Relaxed structures: MnNiSn

In MnNiSn, every Mn atom was replaced by Cr, Fe, Co or Re. Each began in the structure of MnNiSn, and the atoms and the lattice relaxed within its symmetry.

MnNiSn (F-43m), spin-polarized, relaxed in WC (GPAW):
{"group": "F-43m", "cell": {"a": 5.793}, "sites": [["Mn", "4a", 0, 0, 0], ["Ni", "4c", 0.25, 0.25, 0.25], ["Sn", "4b", 0, 0, 0.5]]}

MnNiSn (F-43m), spin-polarized, relaxed in MS-PBEl (VASP):
{"group": "F-43m", "cell": {"a": 5.883}, "sites": [["Mn", "4a", 0, 0, 0], ["Ni", "4c", 0.25, 0.25, 0.25], ["Sn", "4b", 0, 0, 0.5]]}

MnNiSn (F-43m), spin-polarized, relaxed in LDA (SIESTA):
{"group": "F-43m", "cell": {"a": 5.722}, "sites": [["Mn", "4a", 0, 0, 0], ["Ni", "4c", 0.25, 0.25, 0.25], ["Sn", "4b", 0, 0, 0.5]]}

CrNiSn (F-43m), spin-polarized, not the ground state, relaxed in WC (GPAW):
{"group": "F-43m", "cell": {"a": 5.779}, "sites": [["Cr", "4a", 0, 0, 0], ["Ni", "4c", 0.25, 0.25, 0.25], ["Sn", "4b", 0, 0, 0.5]]}

CrNiSn (F-43m), spin-polarized, not the ground state, relaxed in MS-PBEl (VASP) (doubtful):
{"group": "F-43m", "cell": {"a": 5.893}, "sites": [["Cr", "4a", 0, 0, 0], ["Ni", "4c", 0.25, 0.25, 0.25], ["Sn", "4b", 0, 0, 0.5]]}

FeNiSn (F-43m), spin-polarized, relaxed in WC (GPAW):
{"group": "F-43m", "cell": {"a": 5.768}, "sites": [["Fe", "4a", 0, 0, 0], ["Ni", "4c", 0.25, 0.25, 0.25], ["Sn", "4b", 0, 0, 0.5]]}

FeNiSn (F-43m), spin-polarized, relaxed in MS-PBEl (VASP):
{"group": "F-43m", "cell": {"a": 5.809}, "sites": [["Fe", "4a", 0, 0, 0], ["Ni", "4c", 0.25, 0.25, 0.25], ["Sn", "4b", 0, 0, 0.5]]}

CoNiSn (F-43m), spin-polarized, not the ground state, relaxed in WC (GPAW):
{"group": "F-43m", "cell": {"a": 5.697}, "sites": [["Co", "4a", 0, 0, 0], ["Ni", "4c", 0.25, 0.25, 0.25], ["Sn", "4b", 0, 0, 0.5]]}

CoNiSn (F-43m), spin-polarized, not the ground state, relaxed in MS-PBEl (VASP) (doubtful):
{"group": "F-43m", "cell": {"a": 5.731}, "sites": [["Co", "4a", 0, 0, 0], ["Ni", "4c", 0.25, 0.25, 0.25], ["Sn", "4b", 0, 0, 0.5]]}

ReNiSn (F-43m), spin-polarized, relaxed in WC (GPAW):
{"group": "F-43m", "cell": {"a": 5.853}, "sites": [["Ni", "4c", 0.25, 0.25, 0.25], ["Re", "4a", 0, 0, 0], ["Sn", "4b", 0, 0, 0.5]]}

ReNiSn (F-43m), spin-polarized, relaxed in MS-PBEl (VASP):
{"group": "F-43m", "cell": {"a": 5.858}, "sites": [["Ni", "4c", 0.25, 0.25, 0.25], ["Re", "4a", 0, 0, 0], ["Sn", "4b", 0, 0, 0.5]]}

ReNiSn (F-43m), spin-polarized, relaxed in LDA (SIESTA) (doubtful):
{"group": "F-43m", "cell": {"a": 5.801}, "sites": [["Ni", "4c", 0.25, 0.25, 0.25], ["Re", "4a", 0, 0, 0], ["Sn", "4b", 0, 0, 0.5]]}

ReNiSn (F-43m), held on the lattice of MnNiSn, spin-polarized, relaxed in PBEsol (VASP):
{"group": "F-43m", "cell": {"a": 5.788}, "sites": [["Ni", "4c", 0.25, 0.25, 0.25], ["Re", "4a", 0, 0, 0], ["Sn", "4b", 0, 0, 0.5]]}

ReNiSn (F-43m), held on the lattice of MnNiSn, spin-polarized, relaxed in WC (GPAW):
{"group": "F-43m", "cell": {"a": 5.793}, "sites": [["Ni", "4c", 0.25, 0.25, 0.25], ["Re", "4a", 0, 0, 0], ["Sn", "4b", 0, 0, 0.5]]}

ReNiSn (F-43m), held on the lattice of MnNiSn, spin-polarized, relaxed in MS-PBEl (VASP):
{"group": "F-43m", "cell": {"a": 5.882}, "sites": [["Ni", "4c", 0.25, 0.25, 0.25], ["Re", "4a", 0, 0, 0], ["Sn", "4b", 0, 0, 0.5]]}
